CrFe3V4O16 (C2)

The starting structure is Materials Project mp-1216482.

VASP relaxed the atoms and the lattice in PBE+U, with PBE PAW potentials (O, V_pv, Cr_pv, Fe_pv), a 520 eV cutoff, Gaussian smearing of 0.05 eV, U = 3.25 eV on V d, U = 3.7 eV on Cr d, U = 5.3 eV on Fe d and 4×4×4 k-points along the computed cell's own vectors. r2SCAN was run once at that geometry, with no U, from the same starting spins. Its potential for Cr has the 3p shell in the core. The spins are collinear and spin–orbit coupling is left out, so no moment has an orbital part. An atom's moment is the part within a sphere round it, so the atoms' moments needn't add up to the cell's. In a test, such moments on V to Ni lay typically 0.2 to 0.4 μB from measured ordered moments. In a test, a search of spin orders like the one below ended with antiparallel spins for three in four known antiferromagnets, and with parallel ones for seven in eight ferromagnets.

Computing times, on virtual CPUs of a shared Intel Xeon server
Method | k-points | Work | Runs | Total CPU time
PBE+U (VASP) | 4×4×4 | 1 cell of 24 atoms, relaxed | 6 | 4.7 h
r2SCAN (VASP) | 4×4×4 | 1 cell of 24 atoms, fixed geometry | 1 | 90 min
A total includes any relaxation, mostly from another method's geometry, and further runs for band edges, spin states, other properties or references, whose cells and meshes can differ.

The PBE+U formation energy is against the pure elements, each relaxed by the same method but with no U on V, Cr or Fe. It includes the fitted corrections of Wang et al. (2021) that the Materials Project uses: −0.687 eV for each O, −1.700 eV for each V, −1.999 eV for each Cr and −2.256 eV for each Fe. In a test on known compounds, such values lay typically 0.05 eV per atom from measured enthalpies, and over 0.18 in one case of ten. It doesn't show whether the crystal is stable against other compounds.

Net spin moment of the 24-atom cell: PBE+U gives 2.00 μB, r2SCAN gives 2.00 μB
Formation energy: PBE+U gives −2.135 eV/atom
Volume: PBE+U gives 12.61 Å³ per atom

In PBE+U the state given has antiparallel spins that don't cancel, and a gap at the computed k-points. Its spins started with sizes of 4 μB on Cr and 5 μB on Fe. The crystal was first relaxed from a start with parallel spins, and two other patterns of signs were then tried at that geometry. The lower lay 9 meV per atom of Cr or Fe below the first state, so it was relaxed in its turn and is the one given. The first had parallel spins, with a net moment of 18.00 μB for this cell. So small a difference leaves the true order open. The relaxation kept the symmetry of the atoms and their starting spins. Any distortions of under 0.02 Å were then averaged out.

The crystal is monoclinic, C2 (No. 5), with a = 10.056 Å, b = 9.076 Å, c = 6.945 Å, β = 107.2°. These and the sites are of the conventional cell, and the computed one has 24 atoms.

Element | Site | Position | Spin moment in PBE+U (μB) | Spin moment in r2SCAN (μB)
O | 4c | 0.0464, 0.1527, 0.7992 | 0.00 | −0.01
O | 4c | 0.4529, 0.3444, 0.1991 | 0.08 | 0.09
O | 4c | 0.1428, 0.6445, 0.1105 | 0.07 | 0.10
O | 4c | 0.1430, 0.3516, 0.1092 | 0.06 | 0.09
O | 4c | 0.2029, 0.0008, 0.1438 | 0.07 | 0.10
O | 4c | 0.3608, 0.4990, 0.4595 | 0.02 | 0.02
O | 4c | 0.1355, 0.3435, 0.5261 | −0.07 | −0.10
O | 4c | 0.3648, 0.1607, 0.4732 | 0.03 | 0.03
V | 2a | 0, 0.7480, 0 | 0.09 | 0.07
V | 2a | 0, 0.2480, 0 | 0.08 | 0.07
V | 4c | 0.2731, 0.0024, 0.4028 | −0.04 | −0.06
Cr | 2b | 0, 0.8213, 1/2 | −2.89 | −2.80
Fe | 2b | 0, 0.1871, 1/2 | −4.30 | −4.11
Fe | 4c | 0.2938, 0.4983, 0.1347 | 4.31 | 4.11